Tetragonal PtMnSb from first principles

PtMnSb was modelled from CuMnSb (F-43m) by replacing Cu by Pt.

How was it computed?
The geometry is from PBEsol (Quantum ESPRESSO, 45 Ry cutoff) under symmetry constraints. Single-point runs followed with r2SCAN (VASP). Values from PBE (GPAW) follow a separate relaxation.

Computing times, on virtual CPUs of a shared server
Method | k-points | One run
PBEsol (Quantum ESPRESSO) | 9×9×6 | 2.5 min on 8 CPUs
PBE (GPAW) | 9×9×6 | not given
r2SCAN (VASP) | 9×9×6 | not given
One run is the wall time to compute the 6-atom cell from scratch, at fixed geometry with those k-points, plus any analysis of its bands, orbitals and charges, which differs between methods.

The density of states is a broadened average over interpolated bands, and can be 20% or more from the value at the Fermi level itself. The formation energy's elemental references include antiferromagnetic fcc Mn. Bulk PtMnSb was computed with one antiparallel order, which can lower its symmetry. At its relaxed geometry under PBEsol, the parallel order ends about 150 meV per magnetic atom lower, so the moment, gap and stability given are not the ground state's.

Where are the atoms?
{"space_group": "I-4m2 (No. 119)", "abc_angstrom": [4.384, 4.384, 6.079], "angles": [90, 90, 90], "sites": [["Mn", "2b", 0, 0, 0.5], ["Pt", "2d", 0.5, 0, 0.25], ["Sb", "2a", 0, 0, 0]]}

What is known of its stability?
The machine-learned potential MACE-MPA-0 relaxes the crystal into a higher symmetry, or very nearly so.

What does the calculation predict?
Property | PBEsol | r2SCAN | PBE
Formation energy (eV/atom) | −0.239 | n/a | n/a
Volume per atom (Å³) | 19.47 | n/a | 20.34
Density of states within 0.4 eV of E_F (states/eV per atom) | 0.49 | 0.39 | 0.48

It has no band gap in PBEsol.

What has been measured?
A sample of this composition has been made, with a cell that fits F-43m (Singh et al., 2024).